Al5Y (P4/mmm)

This crystal was modelled from Mg5Y (P4/mmm) by replacing Mg by Al.

The geometry is from r2SCAN (our DFT code, 500 eV cutoff) under symmetry constraints. Values from the hybrid HSE06 (our DFT code) follow a separate relaxation.

Computing times, on virtual CPUs of a shared Intel Xeon server
Method | k-points | One run
r2SCAN (our DFT code) | 11×11×4 | 46 s on 1 CPU
r2SCAN+SOC (our DFT code) | 11×11×4 | 60 s on 1 CPU
HSE06 (our DFT code) | 9×9×3 | 65 s on 2 CPUs
One run is the wall time to compute the 6-atom cell from scratch, at fixed geometry with those k-points, plus any analysis of its bands, orbitals and charges, which differs between methods.

The cell's proportions changed by 25% as it relaxed. The plasma energy is the unscreened one, from the bands' slopes on the Fermi surface, which was sampled on a fine grid of its own, and not on the k-mesh. It is not the plasmon's energy, which is shifted by transitions between bands. Among metals that have been measured, Drude fits to optical data mostly come within 10% of such values for simple and noble metals. They are up to about 40% lower for transition metals and their compounds, and lower still for strongly correlated ones. The mean over directions is a root mean square, and can be far from the value in any one direction: here the values in the basal plane and along c differ by a factor of up to 2.2. The product ρλ of resistivity and mean free path follows from the Fermi surface alone, which was sampled on a fine grid of its own, and not on the k-mesh. It assumes one mean free path λ for all electrons, and gives neither ρ nor λ by itself. The smaller it is, the less resistivity a thin film's or wire's surfaces add. As a guide to real films it is rough: among metals that have been measured, fits to resistivity against thickness match it for some, and are larger for most, at times tenfold. The mean over directions is a harmonic one, and can be far from the value in any one direction: here the values in the basal plane and along c differ by a factor of up to 3.2. HSE06 tends to make a metal's bands too wide and its moments too large, so a GGA is often nearer to measurement.

The crystal is tetragonal (P4/mmm). Its primitive cell in POSCAR format:
Al5Y
1.0
3.4975 0 0
0 3.4975 0
0 0 9.2621
Al Y
5 1
Direct
0.5 0.5 0.5
0 0 0.3515
0 0 0.6485
0.5 0.5 0.2102
0.5 0.5 0.7898
0 0 0

Property | r2SCAN | HSE06
Formation energy (eV/atom) | −0.128 | −0.138
Volume per atom (Å³) | 18.88 | 19.20
Drude plasma energy (mean over directions), in eV | 7.10 | n/a
Resistivity times mean free path, ρλ (mean over directions), in 10⁻¹⁶ Ω m² | 9.0 | n/a

It has no band gap in r2SCAN, and the states at the Fermi level are mainly Al p and Y d. It has none in HSE06 either.

At 0 K, PBEsol in our DFT code finds an imaginary vibration in a supercell of 192 atoms, which may only come from too few k-points, though BEEF-vdW in the program VASP finds no imaginary vibration at the zone centre.